Crystal record: Zn4TeSSe2 (Cm)

Zn4TeSSe2 was derived from Zn2SSe (Cm; itself made from ZnS by substitution) by replacing 50% of the S by Te in an ordered pattern.

How was it computed?
We optimised the atoms and lattice with plane-wave PBEsol in our DFT code, keeping the symmetry. We then ran the hybrid PBEsol0 (VASP) and PBE+U (VASP; U = 7.5 eV on Zn d) on the result.

Computing times, on virtual CPUs of a shared Intel Xeon (Granite Rapids) server
Method | k-points | One run
PBEsol (our DFT code) | 7×7×4 | 3.9 min on 1 CPU
PBE+U (VASP) | 7×7×4 | not given
r2SCAN (our DFT code) | 7×7×4 | 2.6 min on 2 CPUs
PBEsol0 (VASP) | 4×4×2 | not given
One run is the wall time to compute the 8-atom cell from scratch, at fixed geometry with those k-points, plus any analysis of its bands, orbitals and charges, which differs between methods.

Spin-orbit coupling is left out of the properties listed below, though the crystal holds Te. The formation energy's elemental references include the S8 molecule.

Where are the atoms?
The crystal is monoclinic (Cm). Its primitive cell in extended XYZ format, in Å:
8
Lattice="-1.1651 -2.0083 -6.55 -1.1651 2.0083 -6.55 6.9494 0 0.0029" pbc="T T T"
Te -0.028 0 -2.421
S 4.59 0 -5.713
Zn 4.542 0 -12.917
Zn 2.373 0 -6.552
Zn 0.104 0 -9.885
Zn 4.531 0 -3.394
Se 2.345 0 -9.016
Se 0.01 0 -12.314

What is known of its stability?
At 0 K, PBEsol finds no imaginary vibration at the zone centre. Its PBEsol energy of mixing from Zn2SSe and Zn2TeSe in the Cm structure is +21 meV/atom.

What does the calculation predict?
Property | Method and value
Band gap (eV) | PBEsol gives 0.78, PBEsol0 gives 2.46, PBE+U gives 1.19
Formation energy (eV/atom) | PBEsol gives −0.610
Volume per atom (Å³) | PBEsol gives 22.85
Bulk modulus (GPa) | PBEsol gives 63
Harmonic-mean electron mass (m_e) | PBEsol gives 0.107, PBE+U gives 0.143
Harmonic-mean hole mass (m_e) | PBEsol gives 0.23, PBE+U gives 0.29

In PBEsol the gap is direct; the valence edge is mainly Te p and Se p. Local-orbital PBE in the program SIESTA disagrees on the volume per atom, giving 24.67 Å³. r2SCAN in our DFT code disagrees on the formation energy, giving −0.779 eV/atom.